Relaxed structures: TiNi2SiGe

In TiNi2SiGe, a fraction x of the Ni atoms was replaced by Pd. Every composition used one cell of 10 atoms with 4 of these sites, and the atoms and the lattice relaxed.

TiNi2SiGe (Fmm2), relaxed in r2SCAN (VASP):
{"group": "Fmm2", "cell": {"a": 5.134, "b": 5.136, "c": 10.089}, "sites": [["Ge", "4a", 0, 0, 0.387], ["Ni", "8b", 0.25, 0.25, 0.2435], ["Si", "4a", 0, 0, 0.6163], ["Ti", "4a", 0, 0, 0.0098]]}

TiNi2SiGe (Fmm2), relaxed in PBEsol (VASP):
{"group": "Fmm2", "cell": {"a": 5.103, "b": 5.105, "c": 10.102}, "sites": [["Ge", "4a", 0, 0, 0.3877], ["Ni", "8b", 0.25, 0.25, 0.2439], ["Si", "4a", 0, 0, 0.6158], ["Ti", "4a", 0, 0, 0.0088]]}

Ti2Ni3PdSi2Ge2 (C2), relaxed in PBEsol (VASP):
{"group": "C2", "cell": {"a": 5.184, "b": 10.241, "c": 5.179, "beta": 91.09}, "sites": [["Ge", "4c", 0.2335, 0.6393, 0.2629], ["Ni", "2a", 0, 0.4878, 0], ["Ni", "2b", 0, 0.4935, 0.5], ["Ni", "2b", 0, 0.9907, 0.5], ["Pd", "2a", 0, 0.0015, 0], ["Si", "4c", 0.2436, 0.3637, 0.7416], ["Ti", "4c", 0.2466, 0.2602, 0.2482]]}

TiNiPdSiGe (Imm2), relaxed in r2SCAN (VASP):
{"group": "Imm2", "cell": {"a": 3.59, "b": 3.846, "c": 10.544}, "sites": [["Ge", "2a", 0, 0, 0.3925], ["Ni", "2b", 0, 0.5, 0.7228], ["Pd", "2b", 0, 0.5, 0.2577], ["Si", "2a", 0, 0, 0.6109], ["Ti", "2a", 0, 0, 0.0161]]}

TiNiPdSiGe (started in Imm2), relaxed in PBEsol (VASP):
{"group": "C2", "cell": {"a": 5.217, "b": 10.551, "c": 3.549, "beta": 132.85}, "sites": [["Ge", "2a", 0, 0.3927, 0], ["Ni", "2b", 0, 0.2243, 0.5], ["Pd", "2b", 0, 0.7578, 0.5], ["Si", "2a", 0, 0.6105, 0], ["Ti", "2a", 0, 0.0147, 0]]}

Ti2NiPd3Si2Ge2 (C2), relaxed in PBEsol (VASP):
{"group": "C2", "cell": {"a": 5.32, "b": 10.577, "c": 5.308, "beta": 94.91}, "sites": [["Ge", "4c", 0.2366, 0.6437, 0.2346], ["Ni", "2a", 0, 0.4754, 0], ["Pd", "2a", 0, 0.0094, 0], ["Pd", "2b", 0, 0.5136, 0.5], ["Pd", "2b", 0, 0.9717, 0.5], ["Si", "4c", 0.2367, 0.3608, 0.7585], ["Ti", "4c", 0.2414, 0.2604, 0.2523]]}

TiPd2SiGe (I4mm), relaxed in r2SCAN (VASP):
{"group": "I4mm", "cell": {"a": 3.878, "c": 10.519}, "sites": [["Ge", "2a", 0, 0, 0.6059], ["Pd", "4b", 0, 0.5, 0.2567], ["Si", "2a", 0, 0, 0.3884], ["Ti", "2a", 0, 0, 0.9923]]}

TiPd2SiGe (I4mm), relaxed in PBEsol (VASP):
{"group": "I4mm", "cell": {"a": 3.844, "c": 10.515}, "sites": [["Ge", "2a", 0, 0, 0.3942], ["Pd", "4b", 0, 0.5, 0.2437], ["Si", "2a", 0, 0, 0.6113], ["Ti", "2a", 0, 0, 0.0071]]}
